Tetragonal MnFe2Pt4Ni5 from first principles

The starting structure is that of Ni3Fe (Pm-3m), with 4/9 of the Ni replaced by Pt and 1/3 of the Fe replaced by Mn in one ordered arrangement.

How was it computed?
The geometry is from PBEsol (VASP, 500 eV cutoff) under symmetry constraints. Single-point runs followed with r2SCAN+rVV10 (VASP). Values from the machine-learned potential PET-OMat-S follow a separate relaxation.

Computing times, on virtual CPUs of a shared server
Method | k-points | One run
PBEsol (VASP) | 9×9×3 | 3 min on 8 CPUs
r2SCAN+rVV10 (VASP) | 9×9×3 | 16 min on 8 CPUs
PET-OMat-S | n/a | under 1 s on 1 CPU
One run is the wall time to compute the 12-atom cell from scratch, at fixed geometry with those k-points, plus any analysis of its bands, orbitals and charges, which differs between methods.

The density of states is a broadened average over interpolated bands, and can be 20% or more from the value at the Fermi level itself. The formation energy's elemental references include antiferromagnetic fcc Mn. The spins were started parallel, and another order may lie lower.

What does the calculation predict?
Property | Method and value
Formation energy (eV/atom) | PBEsol gives −0.152, PET-OMat-S gives −0.180
Bulk modulus (GPa) | PET-OMat-S gives 182
Density of states within 0.4 eV of E_F (states/eV per atom) | PBEsol gives 0.91, r2SCAN+rVV10 gives 0.56

What is known of its stability?
At 0 K, PET-OMat-S finds no imaginary vibration in a supercell of 48 atoms.

Where are the atoms?
The crystal is tetragonal (P4mm). Its primitive cell in JSON:
{"lattice_angstrom": [[3.7548, 0.0, 0.0], [0.0, 3.7548, 0.0], [0.0, 0.0, 10.6032]], "species": ["Mn", "Fe", "Fe", "Ni", "Ni", "Ni", "Ni", "Ni", "Pt", "Pt", "Pt", "Pt"], "fractional": [[0.0, 0.0, 0.35], [0.0, 0.0, 0.9993], [0.0, 0.0, 0.6489], [0.5, 0.5, 0.9986], [0.0, 0.5, 0.504], [0.5, 0.5, 0.3478], [0.5, 0.0, 0.504], [0.5, 0.5, 0.6534], [0.0, 0.5, 0.1721], [0.5, 0.0, 0.1721], [0.0, 0.5, 0.8249], [0.5, 0.0, 0.8249]]}